Relaxed structures: Ag3Cu2

In Ag3Cu2, one Cu atom in 16 (site 4 of 4) was replaced by Pd or Pt. All runs used one cell of 40 atoms, in which the atoms and the lattice relaxed.

Ag3Cu2 (P4mm), relaxed in r2SCAN:
{"group": "P4mm", "cell": {"a": 2.888, "c": 17.948}, "sites": [["Ag", "1a", 0, 0, 0.2117], ["Ag", "1a", 0, 0, 0.4405], ["Ag", "1b", 0.5, 0.5, 0.0967], ["Ag", "1b", 0.5, 0.5, 0.3261], ["Ag", "1b", 0.5, 0.5, 0.5553], ["Ag", "1b", 0.5, 0.5, 0.7478], ["Cu", "1a", 0, 0, 0.6513], ["Cu", "1a", 0, 0, 0.8454], ["Cu", "1a", 0, 0, 0.9994], ["Cu", "1b", 0.5, 0.5, 0.9225]]}

Ag3Cu2 (P4mm), relaxed in PBEsol:
{"group": "P4mm", "cell": {"a": 2.859, "c": 17.81}, "sites": [["Ag", "1a", 0, 0, 0.0986], ["Ag", "1a", 0, 0, 0.3261], ["Ag", "1a", 0, 0, 0.5536], ["Ag", "1a", 0, 0, 0.7469], ["Ag", "1b", 0.5, 0.5, 0.2126], ["Ag", "1b", 0.5, 0.5, 0.4397], ["Cu", "1a", 0, 0, 0.923], ["Cu", "1b", 0.5, 0.5, 0.0012], ["Cu", "1b", 0.5, 0.5, 0.6501], ["Cu", "1b", 0.5, 0.5, 0.8446]]}

Pd substituting for Cu (site 4 of 4) in Ag3Cu2 (P4mm), 1 in 16, relaxed in r2SCAN:
{"group": "I4mm", "cell": {"a": 5.781, "c": 36.068}, "sites": [["Ag", "2a", 0, 0, 0.087], ["Ag", "2a", 0, 0, 0.2013], ["Ag", "2a", 0, 0, 0.3722], ["Ag", "2a", 0, 0, 0.4755], ["Ag", "2a", 0, 0, 0.5865], ["Ag", "2a", 0, 0, 0.7006], ["Ag", "2a", 0, 0, 0.8819], ["Ag", "2a", 0, 0, 0.9697], ["Ag", "4b", 0, 0.5, 0.0868], ["Ag", "4b", 0, 0.5, 0.201], ["Ag", "4b", 0, 0.5, 0.3766], ["Ag", "4b", 0, 0.5, 0.4724], ["Ag", "8c", 0.2476, 0.2476, 0.0298], ["Ag", "8c", 0.25, 0.25, 0.1438], ["Cu", "2a", 0, 0, 0.7863], ["Cu", "4b", 0, 0.5, 0.2889], ["Cu", "8c", 0.2321, 0.2321, 0.8286], ["Cu", "8c", 0.2341, 0.2341, 0.4246], ["Cu", "8c", 0.2472, 0.2472, 0.7491], ["Pd", "2a", 0, 0, 0.2909]]}

Pd substituting for Cu (site 4 of 4) in Ag3Cu2 (P4mm), 1 in 16, relaxed in PBEsol:
{"group": "I4mm", "cell": {"a": 5.723, "c": 35.784}, "sites": [["Ag", "2a", 0, 0, 0.0869], ["Ag", "2a", 0, 0, 0.2003], ["Ag", "2a", 0, 0, 0.3727], ["Ag", "2a", 0, 0, 0.476], ["Ag", "2a", 0, 0, 0.5864], ["Ag", "2a", 0, 0, 0.6997], ["Ag", "2a", 0, 0, 0.8821], ["Ag", "2a", 0, 0, 0.9708], ["Ag", "4b", 0, 0.5, 0.0867], ["Ag", "4b", 0, 0.5, 0.2], ["Ag", "4b", 0, 0.5, 0.3771], ["Ag", "4b", 0, 0.5, 0.4733], ["Ag", "8c", 0.2478, 0.2478, 0.0301], ["Ag", "8c", 0.25, 0.25, 0.6433], ["Cu", "2a", 0, 0, 0.786], ["Cu", "4b", 0, 0.5, 0.2887], ["Cu", "8c", 0.2325, 0.2325, 0.829], ["Cu", "8c", 0.2355, 0.2355, 0.4253], ["Cu", "8c", 0.2478, 0.2478, 0.7482], ["Pd", "2a", 0, 0, 0.2908]]}

Pt substituting for Cu (site 4 of 4) in Ag3Cu2 (P4mm), 1 in 16, relaxed in r2SCAN:
{"group": "I4mm", "cell": {"a": 5.777, "c": 36.133}, "sites": [["Ag", "2a", 0, 0, 0.087], ["Ag", "2a", 0, 0, 0.2008], ["Ag", "2a", 0, 0, 0.3728], ["Ag", "2a", 0, 0, 0.4754], ["Ag", "2a", 0, 0, 0.5865], ["Ag", "2a", 0, 0, 0.7007], ["Ag", "2a", 0, 0, 0.8815], ["Ag", "2a", 0, 0, 0.97], ["Ag", "4b", 0, 0.5, 0.0867], ["Ag", "4b", 0, 0.5, 0.2007], ["Ag", "4b", 0, 0.5, 0.3769], ["Ag", "4b", 0, 0.5, 0.4725], ["Ag", "8c", 0.2478, 0.2478, 0.0298], ["Ag", "8c", 0.2498, 0.2498, 0.6437], ["Cu", "2a", 0, 0, 0.7864], ["Cu", "4b", 0, 0.5, 0.2889], ["Cu", "8c", 0.2328, 0.2328, 0.8287], ["Cu", "8c", 0.2352, 0.2352, 0.4248], ["Cu", "8c", 0.2472, 0.2472, 0.749], ["Pt", "2a", 0, 0, 0.2908]]}

Pt substituting for Cu (site 4 of 4) in Ag3Cu2 (P4mm), 1 in 16, relaxed in PBEsol:
{"group": "I4mm", "cell": {"a": 5.718, "c": 35.859}, "sites": [["Ag", "2a", 0, 0, 0.0869], ["Ag", "2a", 0, 0, 0.1998], ["Ag", "2a", 0, 0, 0.3733], ["Ag", "2a", 0, 0, 0.476], ["Ag", "2a", 0, 0, 0.5864], ["Ag", "2a", 0, 0, 0.6997], ["Ag", "2a", 0, 0, 0.8819], ["Ag", "2a", 0, 0, 0.9711], ["Ag", "4b", 0, 0.5, 0.0866], ["Ag", "4b", 0, 0.5, 0.1997], ["Ag", "4b", 0, 0.5, 0.3774], ["Ag", "4b", 0, 0.5, 0.4734], ["Ag", "8c", 0.2479, 0.2479, 0.0302], ["Ag", "8c", 0.2499, 0.2499, 0.6431], ["Cu", "2a", 0, 0, 0.7861], ["Cu", "4b", 0, 0.5, 0.2887], ["Cu", "8c", 0.2329, 0.2329, 0.8291], ["Cu", "8c", 0.2364, 0.2364, 0.4255], ["Cu", "8c", 0.2478, 0.2478, 0.748], ["Pt", "2a", 0, 0, 0.2907]]}
